Relaxed structures: Al2AsSb

Hydrostatic pressure was applied to Al2AsSb. The atoms and the lattice relaxed at each pressure.

Al2AsSb (P-4m2), relaxed in PBEsol (VASP):
{"group": "P-4m2", "cell": {"a": 4.19, "c": 5.926}, "sites": [["Al", "2g", 0, 0.5, 0.2307], ["As", "1b", 0.5, 0.5, 0], ["Sb", "1d", 0, 0, 0.5]]}

Al2AsSb (P-4m2), at 1 GPa, relaxed in PBEsol (VASP):
{"group": "P-4m2", "cell": {"a": 4.168, "c": 5.895}, "sites": [["Al", "2g", 0, 0.5, 0.2305], ["As", "1b", 0.5, 0.5, 0], ["Sb", "1d", 0, 0, 0.5]]}

Al2AsSb (P-4m2), at 1 GPa, relaxed in r2SCAN (GPAW):
{"group": "P-4m2", "cell": {"a": 4.169, "c": 5.902}, "sites": [["Al", "2g", 0, 0.5, 0.2312], ["As", "1b", 0.5, 0.5, 0], ["Sb", "1d", 0, 0, 0.5]]}

Al2AsSb (P-4m2), at 2 GPa, relaxed in PBEsol (VASP):
{"group": "P-4m2", "cell": {"a": 4.147, "c": 5.866}, "sites": [["Al", "2g", 0, 0.5, 0.2303], ["As", "1b", 0.5, 0.5, 0], ["Sb", "1d", 0, 0, 0.5]]}

Al2AsSb (P-4m2), at 2 GPa, relaxed in r2SCAN (GPAW):
{"group": "P-4m2", "cell": {"a": 4.15, "c": 5.874}, "sites": [["Al", "2g", 0, 0.5, 0.231], ["As", "1b", 0.5, 0.5, 0], ["Sb", "1d", 0, 0, 0.5]]}

Al2AsSb (P-4m2), at 3 GPa, relaxed in PBEsol (VASP):
{"group": "P-4m2", "cell": {"a": 4.129, "c": 5.839}, "sites": [["Al", "2g", 0, 0.5, 0.23], ["As", "1b", 0.5, 0.5, 0], ["Sb", "1d", 0, 0, 0.5]]}

Al2AsSb (P-4m2), at 3 GPa, relaxed in r2SCAN (GPAW):
{"group": "P-4m2", "cell": {"a": 4.132, "c": 5.848}, "sites": [["Al", "2g", 0, 0.5, 0.2308], ["As", "1b", 0.5, 0.5, 0], ["Sb", "1d", 0, 0, 0.5]]}

Al2AsSb (P-4m2), at 4 GPa, relaxed in PBEsol (VASP):
{"group": "P-4m2", "cell": {"a": 4.111, "c": 5.813}, "sites": [["Al", "2g", 0, 0.5, 0.2298], ["As", "1b", 0.5, 0.5, 0], ["Sb", "1d", 0, 0, 0.5]]}

Al2AsSb (P-4m2), at 4 GPa, relaxed in r2SCAN (GPAW):
{"group": "P-4m2", "cell": {"a": 4.114, "c": 5.823}, "sites": [["Al", "2g", 0, 0.5, 0.2306], ["As", "1b", 0.5, 0.5, 0], ["Sb", "1d", 0, 0, 0.5]]}
